Relaxed structures: Co3CuAl2

In Co3CuAl2 at 4.5 GPa, every Al atom was replaced by Mg, Ti or In. Each began in the structure of Co3CuAl2, and the atoms and the lattice relaxed at 4.5 GPa within its symmetry.

Co3CuAl2 (P3m1), at 4.5 GPa, spin-polarized, relaxed in GAM (VASP) (doubtful):
{"group": "P3m1", "cell": {"a": 2.607, "c": 12.269}, "sites": [["Al", "1c", "2/3", "1/3", 0.3267], ["Al", "1c", "2/3", "1/3", 0.837], ["Co", "1a", 0, 0, 0.0039], ["Co", "1b", "1/3", "2/3", 0.1611], ["Co", "1b", "1/3", "2/3", 0.6708], ["Cu", "1a", 0, 0, 0.5005]]}

Co3CuMg2 (P3m1), at 4.5 GPa, spin-polarized, relaxed in PBEsol (Quantum ESPRESSO):
{"group": "P3m1", "cell": {"a": 2.62, "c": 12.436}, "sites": [["Co", "1a", 0, 0, 0.0099], ["Co", "1b", "1/3", "2/3", 0.1562], ["Co", "1b", "1/3", "2/3", 0.6635], ["Cu", "1a", 0, 0, 0.5057], ["Mg", "1c", "2/3", "1/3", 0.3287], ["Mg", "1c", "2/3", "1/3", 0.836]]}

Co3CuMg2 (P3m1), at 4.5 GPa, spin-polarized, relaxed in GAM (VASP):
{"group": "P3m1", "cell": {"a": 2.677, "c": 12.886}, "sites": [["Co", "1a", 0, 0, 0.0101], ["Co", "1b", "1/3", "2/3", 0.1564], ["Co", "1b", "1/3", "2/3", 0.6641], ["Cu", "1a", 0, 0, 0.5048], ["Mg", "1c", "2/3", "1/3", 0.3281], ["Mg", "1c", "2/3", "1/3", 0.8364]]}

Co3CuTi2 (P3m1), at 4.5 GPa, spin-polarized, relaxed in PBEsol (Quantum ESPRESSO):
{"group": "P3m1", "cell": {"a": 2.561, "c": 12.483}, "sites": [["Co", "1a", 0, 0, 0.0041], ["Co", "1b", "1/3", "2/3", 0.155], ["Co", "1b", "1/3", "2/3", 0.67], ["Cu", "1a", 0, 0, 0.5087], ["Ti", "1c", "2/3", "1/3", 0.3297], ["Ti", "1c", "2/3", "1/3", 0.8324]]}

Co3CuTi2 (P3m1), at 4.5 GPa, spin-polarized, relaxed in GAM (VASP) (doubtful):
{"group": "P3m1", "cell": {"a": 2.636, "c": 12.825}, "sites": [["Co", "1a", 0, 0, 0.0058], ["Co", "1b", "1/3", "2/3", 0.1559], ["Co", "1b", "1/3", "2/3", 0.6681], ["Cu", "1a", 0, 0, 0.5061], ["Ti", "1c", "2/3", "1/3", 0.3287], ["Ti", "1c", "2/3", "1/3", 0.8355]]}

Co3CuIn2 (P3m1), at 4.5 GPa, spin-polarized, relaxed in PBEsol (Quantum ESPRESSO):
{"group": "P3m1", "cell": {"a": 2.794, "c": 12.229}, "sites": [["Co", "1a", 0, 0, 0.0112], ["Co", "1b", "1/3", "2/3", 0.1526], ["Co", "1b", "1/3", "2/3", 0.6614], ["Cu", "1a", 0, 0, 0.5107], ["In", "1c", "2/3", "1/3", 0.3293], ["In", "1c", "2/3", "1/3", 0.8347]]}

Co3CuIn2 (P3m1), at 4.5 GPa, spin-polarized, relaxed in GAM (VASP):
{"group": "P3m1", "cell": {"a": 2.839, "c": 12.827}, "sites": [["Co", "1a", 0, 0, 0.0112], ["Co", "1b", "1/3", "2/3", 0.1534], ["Co", "1b", "1/3", "2/3", 0.6624], ["Cu", "1a", 0, 0, 0.5082], ["In", "1c", "2/3", "1/3", 0.3283], ["In", "1c", "2/3", "1/3", 0.8364]]}
